Relaxed structures: Si3C2Ge

The amount of As in Si3C2Ge was varied, by putting it in place of one Ge atom in cells of 36 and 24 atoms. In each cell the atoms and the lattice relaxed.

Si3C2Ge (C2), relaxed in PBEsol (GPAW):
{"group": "C2", "cell": {"a": 10.434, "b": 4.723, "c": 6.772, "beta": 107.53}, "sites": [["C", "4c", 0.0076, 0.6646, 0.2805], ["C", "4c", 0.1613, 0.162, 0.5622], ["Ge", "4c", 0.1644, 0.1669, 0.0806], ["Si", "2a", 0, 0.5132, 0], ["Si", "2b", 0, 0.4015, 0.5], ["Si", "4c", 0.1397, 0.9207, 0.7762], ["Si", "4c", 0.1702, 0.8786, 0.3609]]}

As substituting for Ge in Si3C2Ge (C2), 16.7% As, relaxed in PBEsol (GPAW):
36
Lattice="-3.1288 -2.3436 -6.513 2.0777 4.6807 -6.5059 5.202 -7.021 0.0033" pbc="T T T"
Si -0.041 1.759 -10.621
C 1.558 -3.933 -10.182
C 1.568 0.761 -10.187
Si 3.111 -2.808 -9.765
C 4.671 -3.924 -9.351
C -0.544 -1.587 -9.325
Si 1.058 -5.251 -8.873
Si 1.07 -0.57 -8.871
C 2.592 -1.579 -8.359
C 2.586 -6.272 -8.345
Si 3.991 -5.053 -7.96
Si -1.183 -2.747 -7.966
Si 3.993 -0.369 -7.957
Ge 0.551 0.774 -7.053
Ge 0.577 -3.915 -7.027
Ge 5.74 -1.576 -7.033
Si 2.037 -6.919 -6.522
Si 2.08 -2.228 -6.514
Si 2.07 2.427 -6.5
Ge 3.593 -3.905 -5.985
As -1.609 -1.561 -5.974
Ge 3.595 0.768 -5.971
Si 0.156 -5.067 -5.062
Si 5.354 -2.717 -5.054
Si 0.172 -0.351 -5.066
C 1.577 -6.274 -4.676
C 1.545 -1.579 -4.668
C 1.582 3.115 -4.673
Si 3.084 -5.242 -4.151
Si 3.079 -0.571 -4.138
C 4.687 -6.268 -3.684
Si 1.045 1.88 -3.254
Si 1.041 -2.799 -3.246
C 2.587 -3.924 -2.837
Si 4.194 -7.578 -2.357
C 0.508 -1.569 -1.819

As substituting for Ge in Si3C2Ge (C2), 25% As, relaxed in PBEsol (GPAW):
24
Lattice="5.2023 -2.327 -0.0069 3.1141 2.3321 6.5267 -2.0926 -4.6586 6.5318" pbc="T T T"
Si 3.274 -2.704 1.449
Si 0.998 -0.569 2.407
C 2.607 -1.566 2.835
Si 4.158 -0.453 3.28
C 5.715 -1.568 3.682
Si 2.113 -2.897 4.147
C 3.638 -3.916 4.653
C 3.628 0.771 4.703
Si 5.039 -2.709 5.067
Ge 1.606 -1.571 5.984
Si 3.074 -4.508 6.507
Si 3.108 0.098 6.53
As -0.593 -3.87 7.069
Ge 4.627 -1.571 7.053
Si 1.205 -2.685 7.972
C 2.581 -3.914 8.383
C 2.616 0.77 8.362
Si 4.104 -2.892 8.897
C 5.714 -3.914 9.344
Si 2.076 -0.459 9.777
C 3.614 -1.576 10.227
Si 5.222 -5.205 10.685
Si 2.963 -2.711 11.599
Ge 4.713 -3.89 12.534
